Relaxed structures: Ca3GeS4

In Ca3GeS4, one S atom in 16 (next to 2 Ca and 4 Ge) was replaced by P or Te. All runs used one cell of 32 atoms, in which the atoms and the lattice relaxed.

Ca3GeS4 (Pmm2), relaxed in r2SCAN (VASP):
{"group": "Pmm2", "cell": {"a": 3.964, "b": 11.335, "c": 4.047}, "sites": [["Ca", "1a", 0, 0, 0.0023], ["Ca", "2h", 0.5, 0.2526, 0.5064], ["Ge", "1b", 0, 0.5, 0.9756], ["S", "1c", 0.5, 0, 0.5025], ["S", "1d", 0.5, 0.5, 0.5887], ["S", "2g", 0, 0.2531, 0.0042]]}

Ca3GeS4 (Pmm2), relaxed in PBEsol (GPAW):
{"group": "Pmm2", "cell": {"a": 3.928, "b": 11.199, "c": 3.979}, "sites": [["Ca", "1a", 0, 0, 0.004], ["Ca", "2h", 0.5, 0.2529, 0.5078], ["Ge", "1b", 0, 0.5, 0.9831], ["S", "1c", 0.5, 0, 0.5042], ["S", "1d", 0.5, 0.5, 0.5718], ["S", "2g", 0, 0.2541, 0.0059]]}

P substituting for S (next to 2 Ca and 4 Ge) in Ca3GeS4 (Pmm2), 1 in 16, relaxed in r2SCAN (VASP):
32
Lattice="0.0056 0 8.0243 7.9805 0 4.0177 0 11.3696 0" pbc="T T T"
Ge 0.099 5.685 0.187
P 1.848 5.685 1.9
S 2.011 0 1.973
Ca 2 2.808 1.968
Ca 2 8.561 1.968
Ge 0.305 5.685 3.91
Ge 4.139 5.685 3.925
Ca 0.019 0 3.982
Ca 4.017 0 3.984
S 0.019 2.86 3.971
S 4.016 2.887 3.973
S 0.019 8.509 3.971
S 4.016 8.482 3.973
S 6.034 5.685 5.546
S 1.864 5.685 5.678
S 2.017 0 5.983
S 6.005 0 5.986
Ca 2.009 2.883 5.971
Ca 5.996 2.88 5.988
Ca 2.009 8.487 5.971
Ca 5.996 8.489 5.988
Ca 0.017 0 7.984
Ca 4.011 0 7.99
S 0.012 2.887 7.981
S 3.996 2.867 7.995
S 0.012 8.482 7.981
S 3.996 8.503 7.995
Ge 3.804 5.685 8.325
S 5.566 5.685 9.925
S 6.006 0 10
Ca 6 2.876 9.982
Ca 6 8.493 9.982

P substituting for S (next to 2 Ca and 4 Ge) in Ca3GeS4 (Pmm2), 1 in 16, relaxed in PBEsol (GPAW):
32
Lattice="0.0096 0 7.908 7.8842 0 3.9635 0 11.2289 0" pbc="T T T"
Ge 0.12 5.614 0.159
S 1.984 0 1.943
Ca 1.978 2.78 1.938
P 1.887 5.614 1.898
Ca 1.978 8.448 1.938
Ca 0.017 0 3.92
Ca 3.965 0 3.925
S 0.015 2.843 3.912
S 3.962 2.858 3.916
Ge 0.225 5.614 3.853
Ge 4.029 5.614 3.855
S 0.015 8.386 3.912
S 3.962 8.37 3.916
S 5.957 5.614 5.528
S 1.825 5.614 5.672
S 1.991 0 5.895
S 5.932 0 5.899
Ca 1.985 2.846 5.884
Ca 5.922 2.851 5.898
Ca 1.985 8.382 5.884
Ca 5.922 8.378 5.898
Ca 0.019 0 7.867
Ca 3.965 0 7.874
S 3.953 2.843 7.877
S 0.017 2.865 7.864
S 0.017 8.363 7.864
S 3.953 8.385 7.877
Ge 3.813 5.614 8.14
Ca 5.928 2.844 9.843
S 5.588 5.614 9.783
Ca 5.928 8.385 9.843
S 5.936 0 9.856

Te substituting for S (next to 2 Ca and 4 Ge) in Ca3GeS4 (Pmm2), 1 in 16, relaxed in r2SCAN (VASP):
{"group": "Amm2", "cell": {"a": 11.453, "b": 15.997, "c": 8.102}, "sites": [["Ca", "4c", 0.2383, 0, 0.1213], ["Ca", "4c", 0.2528, 0, 0.6221], ["Ca", "4d", 0, 0.1257, 0.3757], ["Ca", "4d", 0, 0.1262, 0.8703], ["Ca", "8f", 0.2521, 0.2494, 0.1212], ["Ge", "4e", 0.5, 0.1202, 0.3868], ["Ge", "4e", 0.5, 0.1371, 0.8823], ["S", "2a", 0, 0, 0.1227], ["S", "2a", 0, 0, 0.6233], ["S", "2b", 0.5, 0, 0.578], ["S", "4d", 0, 0.249, 0.1228], ["S", "4e", 0.5, 0.2458, 0.0853], ["S", "8f", 0.2508, 0.1259, 0.8711], ["S", "8f", 0.252, 0.1248, 0.3731], ["Te", "2b", 0.5, 0, 0.1004]]}

Te substituting for S (next to 2 Ca and 4 Ge) in Ca3GeS4 (Pmm2), 1 in 16, relaxed in PBEsol (GPAW):
{"group": "Amm2", "cell": {"a": 11.307, "b": 15.826, "c": 7.976}, "sites": [["Ca", "4c", 0.2388, 0, 0.121], ["Ca", "4c", 0.2536, 0, 0.6212], ["Ca", "4d", 0, 0.1257, 0.3751], ["Ca", "4d", 0, 0.1261, 0.8696], ["Ca", "8f", 0.2523, 0.2493, 0.1208], ["Ge", "4e", 0.5, 0.123, 0.3864], ["Ge", "4e", 0.5, 0.1354, 0.8755], ["S", "2a", 0, 0, 0.122], ["S", "2a", 0, 0, 0.6226], ["S", "2b", 0.5, 0, 0.5874], ["S", "4d", 0, 0.2489, 0.1222], ["S", "4e", 0.5, 0.2461, 0.0933], ["S", "8f", 0.2525, 0.1258, 0.8704], ["S", "8f", 0.2531, 0.125, 0.3725], ["Te", "2b", 0.5, 0, 0.1037]]}
